Relaxed structures: Si5C4Ge

A uniaxial stress strained Si5C4Ge along [001]. Positive strain is tensile. Indices refer to the conventional cell of the ordered crystal (I-4m2). The atoms and the rest of the lattice relaxed, so that the only stress is the imposed one.

Si5C4Ge (I-4m2), relaxed in PBEsol (Quantum ESPRESSO):
{"group": "I-4m2", "cell": {"a": 3.18, "c": 23.543}, "sites": [["C", "4e", 0, 0, 0.2049], ["C", "4e", 0, 0, 0.3853], ["Ge", "2a", 0, 0, 0], ["Si", "2d", 0, 0.5, 0.75], ["Si", "4f", 0, 0.5, 0.16], ["Si", "4f", 0, 0.5, 0.5716]]}

Si5C4Ge (I-4m2), +0.5% uniaxial strain along [001], relaxed in r2SCAN (VASP):
{"group": "I-4m2", "cell": {"a": 3.18, "c": 23.639}, "sites": [["C", "4e", 0, 0, 0.2048], ["C", "4e", 0, 0, 0.3855], ["Ge", "2a", 0, 0, 0], ["Si", "2d", 0, 0.5, 0.75], ["Si", "4f", 0, 0.5, 0.1598], ["Si", "4f", 0, 0.5, 0.5712]]}

Si5C4Ge (I-4m2), +0.5% uniaxial strain along [001], relaxed in PBEsol (Quantum ESPRESSO):
{"group": "I-4m2", "cell": {"a": 3.176, "c": 23.661}, "sites": [["C", "4e", 0, 0, 0.2049], ["C", "4e", 0, 0, 0.3853], ["Ge", "2a", 0, 0, 0], ["Si", "2d", 0, 0.5, 0.75], ["Si", "4f", 0, 0.5, 0.16], ["Si", "4f", 0, 0.5, 0.5716]]}

Si5C4Ge (I-4m2), +1% uniaxial strain along [001], relaxed in r2SCAN (VASP):
{"group": "I-4m2", "cell": {"a": 3.176, "c": 23.757}, "sites": [["C", "4e", 0, 0, 0.2048], ["C", "4e", 0, 0, 0.3855], ["Ge", "2a", 0, 0, 0], ["Si", "2d", 0, 0.5, 0.75], ["Si", "4f", 0, 0.5, 0.1598], ["Si", "4f", 0, 0.5, 0.5712]]}

Si5C4Ge (I-4m2), +1% uniaxial strain along [001], relaxed in PBEsol (Quantum ESPRESSO):
{"group": "I-4m2", "cell": {"a": 3.17, "c": 23.779}, "sites": [["C", "4e", 0, 0, 0.2049], ["C", "4e", 0, 0, 0.3852], ["Ge", "2a", 0, 0, 0], ["Si", "2d", 0, 0.5, 0.75], ["Si", "4f", 0, 0.5, 0.1601], ["Si", "4f", 0, 0.5, 0.5717]]}

Si5C4Ge (I-4m2), +1.5% uniaxial strain along [001], relaxed in r2SCAN (VASP):
{"group": "I-4m2", "cell": {"a": 3.172, "c": 23.875}, "sites": [["C", "4e", 0, 0, 0.2048], ["C", "4e", 0, 0, 0.3856], ["Ge", "2a", 0, 0, 0], ["Si", "2d", 0, 0.5, 0.75], ["Si", "4f", 0, 0.5, 0.1598], ["Si", "4f", 0, 0.5, 0.5712]]}

Si5C4Ge (I-4m2), +1.5% uniaxial strain along [001], relaxed in PBEsol (Quantum ESPRESSO):
{"group": "I-4m2", "cell": {"a": 3.163, "c": 23.897}, "sites": [["C", "4e", 0, 0, 0.2049], ["C", "4e", 0, 0, 0.3851], ["Ge", "2a", 0, 0, 0], ["Si", "2d", 0, 0.5, 0.75], ["Si", "4f", 0, 0.5, 0.1602], ["Si", "4f", 0, 0.5, 0.572]]}

Si5C4Ge (I-4m2), +1.5% uniaxial strain along [001], other dimensions held, relaxed in r2SCAN (VASP):
{"group": "I-4m2", "cell": {"a": 3.185, "c": 23.875}, "sites": [["C", "4e", 0, 0, 0.2048], ["C", "4e", 0, 0, 0.3855], ["Ge", "2a", 0, 0, 0], ["Si", "2d", 0, 0.5, 0.75], ["Si", "4f", 0, 0.5, 0.1598], ["Si", "4f", 0, 0.5, 0.5712]]}

Si5C4Ge (I-4m2), +1.5% uniaxial strain along [001], other dimensions held, relaxed in PBEsol (Quantum ESPRESSO):
{"group": "I-4m2", "cell": {"a": 3.18, "c": 23.897}, "sites": [["C", "4e", 0, 0, 0.2049], ["C", "4e", 0, 0, 0.3852], ["Ge", "2a", 0, 0, 0], ["Si", "2d", 0, 0.5, 0.75], ["Si", "4f", 0, 0.5, 0.1601], ["Si", "4f", 0, 0.5, 0.5718]]}
